Relaxed structures: ErTlSeTe

Films of ErTlSeTe with (11-20) faces were cut to different thicknesses. Each has the bulk's composition, and bare surfaces. Indices refer to the conventional cell of the ordered crystal (R3m). The in-plane lattice was held at the bulk's, and all atoms relaxed.

The (11-20) surface of ErTlSeTe (R3m), 4.3 Å film, spin-polarized, relaxed in PBE:
8
Lattice="8.2789 -0.0004 0 -2.2676 7.1544 0 0 0 15.1665" pbc="T T F"
Te 4.809 5.031 6.23
Tl 4.092 0.065 6.578
Se 1.168 2.08 6.555
Er -1.053 3.555 7.273
Er -2.187 7.132 7.894
Tl 2.958 3.643 8.589
Se 0.035 5.657 8.611
Te 5.943 1.454 8.937
